Relaxed structures: Hf4ZrN5

In Hf4ZrN5, one N atom in 15 (site 3 of 3) was replaced by H or C. All runs used one cell of 30 atoms, in which the atoms and the lattice relaxed.

Hf4ZrN5 (C2/m), relaxed in PBEsol (VASP):
{"group": "C2/m", "cell": {"a": 5.51, "b": 3.183, "c": 13.15, "beta": 98.08}, "sites": [["Hf", "4i", 0.0998, 0, 0.2991], ["Hf", "4i", 0.1997, 0.5, 0.099], ["N", "2a", 0, 0, 0], ["N", "4i", 0.1003, 0.5, 0.8009], ["N", "4i", 0.2016, 0, 0.6048], ["Zr", "2d", 0, 0.5, 0.5]]}

H substituting for N (site 3 of 3) in Hf4ZrN5 (C2/m), 1 in 15, relaxed in PBEsol (VASP):
{"group": "C2/m", "cell": {"a": 5.508, "b": 9.535, "c": 13.166, "beta": 98.02}, "sites": [["H", "2a", 0, 0, 0], ["Hf", "4i", 0.1001, 0, 0.2994], ["Hf", "4i", 0.1939, 0.5, 0.0995], ["Hf", "8j", 0.0993, 0.3333, 0.2981], ["Hf", "8j", 0.2026, 0.1696, 0.0994], ["N", "4g", 0, 0.3331, 0], ["N", "4i", 0.1003, 0.5, 0.8001], ["N", "4i", 0.2006, 0, 0.6049], ["N", "8j", 0.1, 0.1668, 0.7999], ["N", "8j", 0.2024, 0.3337, 0.6058], ["Zr", "2d", 0, 0.5, 0.5], ["Zr", "4h", 0, 0.168, 0.5]]}

C substituting for N (site 3 of 3) in Hf4ZrN5 (C2/m), 1 in 15, relaxed in PBEsol (VASP):
{"group": "C2/m", "cell": {"a": 5.52, "b": 9.568, "c": 13.176, "beta": 98.06}, "sites": [["C", "2a", 0, 0, 0], ["Hf", "4i", 0.1003, 0, 0.3007], ["Hf", "4i", 0.2033, 0.5, 0.0991], ["Hf", "8j", 0.0997, 0.3333, 0.2993], ["Hf", "8j", 0.198, 0.1647, 0.0989], ["N", "4g", 0, 0.3334, 0], ["N", "4i", 0.1005, 0.5, 0.7996], ["N", "4i", 0.2021, 0, 0.6046], ["N", "8j", 0.0995, 0.1663, 0.7997], ["N", "8j", 0.2013, 0.333, 0.6047], ["Zr", "2d", 0, 0.5, 0.5], ["Zr", "4h", 0, 0.1668, 0.5]]}
